ScGa11Ge6O30 (P1)

This crystal was built from Sc2GeO5 (C2/c) by replacing 91.7% of the Sc by Ga in an ordered pattern. The last r2SCAN run on this cell left a force of 0.12 eV/Å, so it isn't at rest in the electronic state that this run found.

r2SCAN: meta-GGA DFT (our DFT code), gave the structure
HSE06: hybrid DFT (VASP), at the r2SCAN geometry

Computing times, on virtual CPUs of a shared Intel Xeon server
Method | k-points | One run
r2SCAN (our DFT code) | 3×3×2 | 4.4 min on 2 CPUs
OFR2 (VASP) | 3×3×2 | not given
r2SCAN+rVV10 (our DFT code) | 3×3×2 | 3.2 min on 16 CPUs
r2SCANh (VASP) | 2×2×1 | not given
HSE06 (VASP) | 2×2×1 | not given
One run is the wall time to compute the 48-atom cell from scratch, at fixed geometry with those k-points, plus any analysis of its bands, orbitals and charges, which differs between methods.

The crystal is triclinic (P1). Its primitive cell in POSCAR format:
ScGa11Ge6O30
1.0
5.2598 -4.9882 0.0401
5.2781 5.0075 0.091
-0.5006 0.0506 10.159
O Ga Sc Ge
30 11 1 6
Direct
0.4892 0.1335 0.6015
0.8725 0.5051 0.895
0.5048 0.8729 0.4006
0.1425 0.4849 0.1046
0.781 0.871 0.6218
0.132 0.2188 0.8739
0.2123 0.1308 0.3757
0.8814 0.7648 0.1189
0.8004 0.8944 0.888
0.1028 0.2075 0.6052
0.2023 0.0973 0.1027
0.8924 0.7933 0.3908
0.5308 0.1369 0.9232
0.859 0.4723 0.575
0.4656 0.8584 0.078
0.1378 0.5294 0.4275
0.4107 0.8808 0.7802
0.1186 0.5909 0.7188
0.8328 0.2308 0.0498
0.7764 0.1729 0.4511
0.1752 0.775 0.9468
0.2182 0.8302 0.5497
0.2575 0.7411 0.2532
0.7412 0.2581 0.7492
0.5628 0.4711 0.112
0.5297 0.4468 0.3927
0.4429 0.5306 0.8898
0.4675 0.5628 0.6128
0.8796 0.409 0.2809
0.5785 0.1287 0.2275
0.311 0.0058 0.9372
0.9903 0.6917 0.5607
0.0038 0.3105 0.4393
0.6292 0.3557 0.5717
0.648 0.3665 0.9294
0.3658 0.6503 0.4324
0.3544 0.6301 0.0711
0.644 0.0125 0.7567
0.9876 0.3562 0.7394
0.349 0.9888 0.2429
0.0157 0.6375 0.2594
0.7004 0.9878 0.0704
0.3509 0.6492 0.7515
0.644 0.357 0.2546
0.2765 0.0596 0.5388
0.9457 0.7177 0.9528
0.7213 0.9426 0.4591
0.0636 0.2802 0.0363

Method | Band gap (eV) | Formation energy (eV/atom) | Volume per atom (Å³) | Bulk modulus (GPa)
r2SCAN | 3.46 | −2.032 | 11.15 | 174
HSE06 | 4.56 | n/a | n/a | n/a

In r2SCAN the gap is nearly direct; the valence edge is mainly O p; the conduction edge is mainly Ga s and O s.

At 0 K, PBEsol in our DFT code finds no imaginary vibration at the zone centre. Its r2SCAN energy of mixing from Sc2GeO5 and Ga2GeO5 in the C2/c structure is +8 meV/atom.